Orthorhombic Sr2CaTi3O9 from first principles

This crystal was built from Sr2CaRu3O9 (Cmmm; itself made from SrRuO3 by substitution) by replacing Ru by Ti.

The geometry is from LDA (VASP, 520 eV cutoff) under symmetry constraints. Values from the machine-learned potential SevenNet-0 follow a separate relaxation.

Computing times, on virtual CPUs of a shared server
Method | k-points | One run
LDA (VASP) | 6×6×8 | 3 min on 6 CPUs
SevenNet-0 | n/a | under 1 s on 1 CPU
One run is the wall time to compute the 15-atom cell from scratch, at fixed geometry with those k-points, plus any analysis of its bands, orbitals and charges, which differs between methods.

A machine-learned potential finds that this structure, once disturbed, distorts and gains at least 6 meV per atom.

Property | LDA | SevenNet-0
Band gap (eV) | 1.81 | n/a
Formation energy (eV/atom) | −3.574 | −3.163
Volume per atom (Å³) | 11.36 | 12.10
Harmonic-mean electron mass (m_e) | 0.513 | n/a
Harmonic-mean hole mass (m_e) | 1.09 | n/a

In LDA the gap is indirect; the valence edge is mainly O p; the conduction edge is mainly Ti d. Local-orbital PBE in the program CP2K has no result, as it failed a test of convergence.

At 0 K, SevenNet-0 finds it unstable, with imaginary vibration at the zone centre (down to 123i cm⁻¹).

The crystal is orthorhombic (Cmmm). Its primitive cell in extended XYZ format, in Å:
15
Lattice="2.7197 -8.1517 0 2.7197 8.1517 0 0 0 3.8445" pbc="T T T"
O 1.349 -1.342 0
O 2.72 5.476 1.922
O 4.09 -1.342 0
O 4.09 1.342 0
O 2.72 0 1.922
O 1.349 1.342 0
O 1.36 4.076 0
O 2.72 -5.476 1.922
O 1.36 -4.076 0
Ca 0 0 1.922
Sr 2.72 2.71 1.922
Sr 2.72 -2.71 1.922
Ti 2.72 5.451 0
Ti 2.72 0 0
Ti 2.72 -5.451 0

Ti has 6 O at 1.92 to 1.93 Å.